Crystal record: SrNiO3 (P63mc)

The starting structure is a calculated one from the Alexandria database (agm002171980).

Method
Our DFT code relaxed the cell in HSE06, with our DFT code's soft PAW datasets, plane waves to 420 eV, Gaussian smearing of 0.02 eV. That geometry also served for local-orbital LDA+U (SIESTA; U = 5.5 eV on Ni 3d). A copy was also relaxed with r2SCAN (our DFT code) and the machine-learned potential PET-OMAD-S+D3(BJ).

Computing times, on virtual CPUs of a shared AMD EPYC server
Method | k-points | One run
HSE06 (our DFT code) | 6×6×5 | 1.8 min on 2 CPUs
HSE06 (VASP) | 3×3×3 | not given
r2SCAN (our DFT code) | 6×6×5 | 36 s on 1 CPU
LDA+U (SIESTA) | 6×6×5 | not given
r2SCAN+rVV10 (our DFT code) | 6×6×5 | 25 s on 1 CPU
PET-OMAD-S+D3(BJ) | n/a | under 1 s on 1 CPU
PBEsol+DMFT (w2dynamics) | 8×8×8 | not given
One run is the wall time to compute the 10-atom cell from scratch, at fixed geometry with those k-points, plus any analysis of its bands, orbitals and charges, which differs between methods. Semilocal runs correct the energies, forces and stresses of HSE06 (VASP) for a coarse k-mesh, and a single run's time leaves them out. DMFT's k-points and times are for primitive cells, which can have fewer atoms, and one run covers its bands and all the iterations of its loop.

The properties listed below are for a state with no moment on Ni.

Structure
The crystal is hexagonal (P63mc). Its primitive cell in extended XYZ format, in Å:
10
Lattice="5.3995 0 0 -2.6997 4.6761 0 0 0 4.7753" pbc="T T T"
O -1.479 3.971 2.756
O 2.7 3.267 0.368
O 1.479 3.971 2.756
O 4.179 0.705 0.368
O 0 1.41 2.756
O 1.221 0.705 0.368
Ni 0 0 3.938
Ni 0 0 1.55
Sr 0 3.117 4.751
Sr 2.7 1.559 2.363

Properties
Property | Method and value
Band gap (eV) | HSE06 gives 3.18, r2SCAN gives 1.73, LDA+U gives 1.45
Formation energy (eV/atom) | HSE06 gives −1.731, r2SCAN gives −1.939
Volume per atom (Å³) | HSE06 gives 12.06, r2SCAN gives 11.97, PET-OMAD-S+D3(BJ) gives 11.45
Harmonic-mean electron mass (m_e) | r2SCAN gives 1.587, LDA+U gives 1.670
Harmonic-mean hole mass (m_e) | r2SCAN gives 4.05, LDA+U gives 1.76
Highest TO phonon at Γ (cm⁻¹) | PET-OMAD-S+D3(BJ) gives 679

In HSE06 the gap is indirect. Dynamical mean-field theory (PBEsol+DMFT in w2dynamics; U = 8.9 eV and J = 0.93 eV on Ni d; a static U of 8 eV on O p) describes the paramagnet at 600 K. Such results depend on U and J, and a gap is typically 0.6 eV off. The paramagnet is an insulator, whose states are 46% Ni d just below the gap and 46% just above. It has a gap of about 2.0 eV and no large unscreened d moment.

Stability
At 0 K, PBEsol in our DFT code finds no imaginary vibration at the zone centre, though PET-OMAD-S+D3(BJ) finds almost no stiffness against one strain.